IrRh3Mg4 (Im-3m)

IrRh3Mg4 was modelled from RhIn (Pm-3m) by replacing 25% of the Rh by Ir in an ordered pattern, then replacing In by Mg.

How was it computed?
Our DFT code relaxed the cell in r2SCAN, with our DFT code's soft PAW datasets, plane waves to 500 eV, Gaussian smearing of 0.1 eV. A copy was also relaxed with the hybrid HSE06 (our DFT code), PBEsol (our DFT code) and the machine-learned potential PET-OMAD-S.

Computing times, on virtual CPUs of a shared AMD EPYC server
Method | k-points | One run
r2SCAN (our DFT code) | 9×9×9 | 28 s on 1 CPU
PBEsol (our DFT code) | 9×9×9 | 21 s on 1 CPU
SCAN (VASP) | 9×9×9 | not given
HSE06 (our DFT code) | 7×7×7 | 34 s on 6 CPUs
PET-OMAD-S | n/a | under 1 s on 1 CPU
PBEsol+DMFT (w2dynamics) | 12×12×12 | not given
One run is the wall time to compute the 8-atom cell from scratch, at fixed geometry with those k-points, plus any analysis of its bands, orbitals and charges, which differs between methods. DMFT's k-points and times are for primitive cells, which can have fewer atoms, and one run covers its bands and all the iterations of its loop.

HSE06 tends to make a metal's bands too wide and its moments too large, so a GGA is often nearer to measurement. The density of states is a broadened average over interpolated bands, and can be 20% or more from the value at the Fermi level itself.

Where are the atoms?
The crystal is cubic (Im-3m). Its primitive cell in POSCAR format:
IrRh3Mg4
1.0
3.0906 3.0906 3.0906
-3.0906 3.0906 -3.0906
-3.0906 -3.0906 3.0906
Ir Rh Mg
1 3 4
Direct
0 0 0
0 0.5 0.5
0.5 0 0.5
0.5 0.5 0
0.5 0 0
0.5 0.5 0.5
0 0 0.5
0 0.5 0

What is known of its stability?
At 0 K, r2SCAN finds no imaginary vibration at the zone centre.

What does the calculation predict?
Property | r2SCAN | HSE06 | PBEsol | PET-OMAD-S
Formation energy (eV/atom) | −0.424 | −0.545 | −0.328 | −0.338
Volume per atom (Å³) | 14.76 | 14.67 | 14.65 | 14.61
Bulk modulus (GPa) | n/a | 136 | 135 | 130
Density of states at E_F (states/eV per atom) | 0.58 | 0.36 | 0.76 | n/a
Shear modulus (GPa) | n/a | n/a | 65 | 65
Debye temperature from elasticity (K) | n/a | n/a | 376 | 376
Highest phonon at Γ (cm⁻¹) | 339 | 338 | 341 | 341

It has no band gap in r2SCAN, and the states at the Fermi level are mainly Rh d and Ir d. It has none in HSE06 either. Dynamical mean-field theory (PBEsol+DMFT in w2dynamics; U = 4.5 eV and J = 0.67 eV on Rh d) describes the paramagnet at 600 K. Such results depend on U and J. The paramagnet is a Fermi liquid. It has a mass enhancement of 1.1 and no large unscreened d moment.